Relaxed structures: Y3Sc4N7

The amount of C in Y3Sc4N7 was varied, by putting it in place of one N atom (site 4 of 7) in cells of 42 and 14 atoms. In each cell the atoms and the lattice relaxed.

Y3Sc4N7 (R3m), relaxed in PBE (VASP):
{"group": "R3m", "cell": {"a": 3.317, "c": 56.822}, "sites": [["N", "3a", 0, 0, 0.0722], ["N", "3a", 0, 0, 0.2135], ["N", "3a", 0, 0, 0.3603], ["N", "3a", 0, 0, 0.496], ["N", "3a", 0, 0, 0.6429], ["N", "3a", 0, 0, 0.7841], ["N", "3a", 0, 0, 0.9309], ["Sc", "3a", 0, 0, 0.14], ["Sc", "3a", 0, 0, 0.2869], ["Sc", "3a", 0, 0, 0.4282], ["Sc", "3a", 0, 0, 0.7163], ["Y", "3a", 0, 0, 0.0016], ["Y", "3a", 0, 0, 0.5723], ["Y", "3a", 0, 0, 0.8547]]}

C substituting for N (site 4 of 7) in Y3Sc4N7 (R3m), 4.76% C, spin-polarized, relaxed in PBE (VASP):
42
Lattice="-0.0002 5.7552 -0.0002 4.9841 -2.8778 -0.0002 -1.6603 -0.9586 -18.9746" pbc="T T T"
Y 1.662 -0.958 -18.88
Y 0.001 1.919 -18.88
Y 3.324 1.919 -18.88
N 3.323 -1.918 -17.441
N 1.662 0.96 -17.442
N 0.001 3.837 -17.442
Sc 0 0.001 -16.149
Sc 3.324 -0.001 -16.15
Sc 1.663 2.879 -16.15
N 1.663 -0.959 -14.879
N 0 1.919 -14.879
N 3.323 1.919 -14.879
Sc 3.324 -1.918 -13.573
Sc 1.662 0.959 -13.586
Sc 0.001 3.837 -13.586
N 0.006 -0.003 -12.326
N 3.323 0.007 -12.326
N 1.656 2.875 -12.326
Sc 1.642 -0.947 -11.013
Sc 0.02 1.93 -11.013
Sc 3.323 1.896 -11.013
C 3.323 -1.918 -9.73
N 1.662 0.959 -9.728
N 0 3.837 -9.728
Y 0.016 -0.009 -8.259
Y 3.323 0.018 -8.259
Y 1.646 2.869 -8.259
N 1.659 -0.958 -6.797
N 0.003 1.92 -6.797
N 3.323 1.916 -6.797
Y 3.323 -1.918 -5.367
Y 1.662 0.959 -5.361
Y 0 3.837 -5.361
N -0.001 0.001 -3.915
N 3.323 -0.001 -3.915
N 1.663 2.878 -3.915
Sc 1.662 -0.959 -2.634
Sc 0 1.918 -2.634
Sc 3.323 1.919 -2.634
N 3.323 -1.919 -1.344
N 1.661 0.959 -1.344
N 0 3.837 -1.344

C substituting for N (site 4 of 7) in Y3Sc4N7 (R3m), 4.76% C, spin-polarized, relaxed in r2SCAN (VASP):
42
Lattice="-0.0006 5.7453 0 4.9753 -2.8731 0 -1.658 -0.9573 -18.9521" pbc="T T T"
Y 1.658 -0.957 -18.858
Y 0 1.915 -18.858
Y 3.317 1.915 -18.858
N 3.317 -1.915 -17.421
N 1.658 0.957 -17.422
N 0 3.83 -17.422
Sc -0.001 0.001 -16.132
Sc 3.317 -0.001 -16.132
Sc 1.659 2.873 -16.132
N 1.659 -0.958 -14.862
N -0.001 1.915 -14.862
N 3.316 1.915 -14.862
Sc 3.318 -1.915 -13.558
Sc 1.659 0.958 -13.572
Sc 0 3.831 -13.572
N 0.005 -0.003 -12.312
N 3.316 0.006 -12.312
N 1.652 2.869 -12.311
Sc 1.638 -0.946 -11.002
Sc 0.02 1.927 -11.002
Sc 3.316 1.891 -11.002
C 3.316 -1.916 -9.716
N 1.657 0.958 -9.715
N -0.001 3.829 -9.715
Y 0.016 -0.01 -8.248
Y 3.316 0.019 -8.248
Y 1.641 2.863 -8.248
N 1.656 -0.956 -6.787
N 0.002 1.916 -6.787
N 3.317 1.912 -6.787
Y 3.317 -1.915 -5.36
Y 1.658 0.957 -5.353
Y 0 3.83 -5.353
N -0.001 0.001 -3.909
N 3.317 -0.001 -3.909
N 1.659 2.873 -3.909
Sc 1.66 -0.957 -2.63
Sc 0 1.915 -2.63
Sc 3.317 1.916 -2.63
N 3.317 -1.915 -1.342
N 1.658 0.958 -1.342
N 0 3.83 -1.342

C substituting for N (site 4 of 7) in Y3Sc4N7 (R3m), 14.3% C, relaxed in PBE (VASP):
14
Lattice="1.6604 2.876 0 -1.6604 2.876 0 0 -1.9173 19.1941" pbc="T T T"
Y 0 0 0.096
N 0 1.917 1.532
Sc 0 3.835 2.824
N 0 0 4.1
Sc 0 1.917 5.388
N 0 3.835 6.663
Sc 0 0 7.951
C 0 1.917 9.361
Y 0 3.835 10.939
N 0 0 12.389
Y 0 1.917 13.836
N 0 3.835 15.274
Sc 0 0 16.562
N 0 1.917 17.847

C substituting for N (site 4 of 7) in Y3Sc4N7 (R3m), 14.3% C, relaxed in r2SCAN (VASP):
14
Lattice="1.6573 2.8706 0 -1.6573 2.8706 0 0 -1.9137 19.1901" pbc="T T T"
Y 0 0 0.095
N 0 1.914 1.53
Sc 0 3.827 2.819
N 0 0 4.094
Sc 0 1.914 5.38
N 0 3.827 6.655
Sc 0 0 7.941
C 0 1.914 9.36
Y 0 3.827 10.946
N 0 0 12.395
Y 0 1.914 13.839
N 0 3.827 15.275
Sc 0 0 16.562
N 0 1.914 17.845
